Monoclinic AlGa3Te10 from first principles

AlGa3Te10 was modelled from In2Te5 (Cc) by replacing In by Ga, then replacing 25% of the Ga by Al in an ordered pattern.

r2SCAN+rVV10: meta-GGA DFT (VASP), gave the structure
G0W0@r2SCAN: many-body GW (VASP), at the r2SCAN+rVV10 geometry
rev-vdW-DF2: plane-wave DFT (VASP), relaxed for itself

Computing times, on virtual CPUs of a shared Intel Xeon server
Method | k-points | One run
r2SCAN+rVV10 (VASP) | 6×6×2 | 4.8 min on 16 CPUs
rev-vdW-DF2 (VASP) | 6×6×2 | 2.4 min on 8 CPUs
TM (VASP) | 6×6×2 | 6 min on 4 CPUs
HSE06 (VASP) | 4×4×1 | 4.3 min on 16 CPUs
G0W0@r2SCAN (VASP) | 4×4×1 | 23 min on 16 CPUs
evGW0@r2SCAN (VASP) | 2×2×1 | 7.4 min on 8 CPUs
One run is the wall time to compute the 14-atom cell from scratch, at fixed geometry with those k-points, plus any analysis of its bands, orbitals and charges, which differs between methods.

The G0W0@r2SCAN gap is rough, as its basis and k-mesh aren't fully converged. Spin-orbit coupling is left out of the properties listed below, though the crystal holds Te.

The crystal is monoclinic (Cm). Its primitive cell in fractional coordinates:
a, b, c = 4.173, 8.297, 13.611 Å; α, β, γ = 89.68°, 90°, 75.44°
Al 0.0021 0.9946 0.9943
Ga 0.9972 0.0045 0.4975
Ga 0.6109 0.7771 0.8401
Ga 0.3871 0.2247 0.3406
Te 0.9862 0.0265 0.3002
Te 0.0114 0.9761 0.7981
Te 0.6924 0.614 0.4163
Te 0.3076 0.3838 0.9167
Te 0.1463 0.7064 0.5673
Te 0.8551 0.2887 0.0685
Te 0.2388 0.5213 0.2667
Te 0.7588 0.4813 0.7674
Te 0.3982 0.2025 0.5387
Te 0.6002 0.7985 0.0383

Property | r2SCAN+rVV10 | G0W0@r2SCAN | rev-vdW-DF2
Band gap (eV) | 0.96 | 1.38 | 0.75
Formation energy (eV/atom) | −0.301 | n/a | −0.236
Volume per atom (Å³) | 32.58 | n/a | 32.17
Harmonic-mean electron mass (m_e) | 0.312 | n/a | n/a

In r2SCAN+rVV10 the gap is indirect; the valence edge is mainly Te p; the conduction edge is mainly Te p and Ga s. The self-consistent evGW0@r2SCAN in the program VASP gives a band gap of 1.49 eV.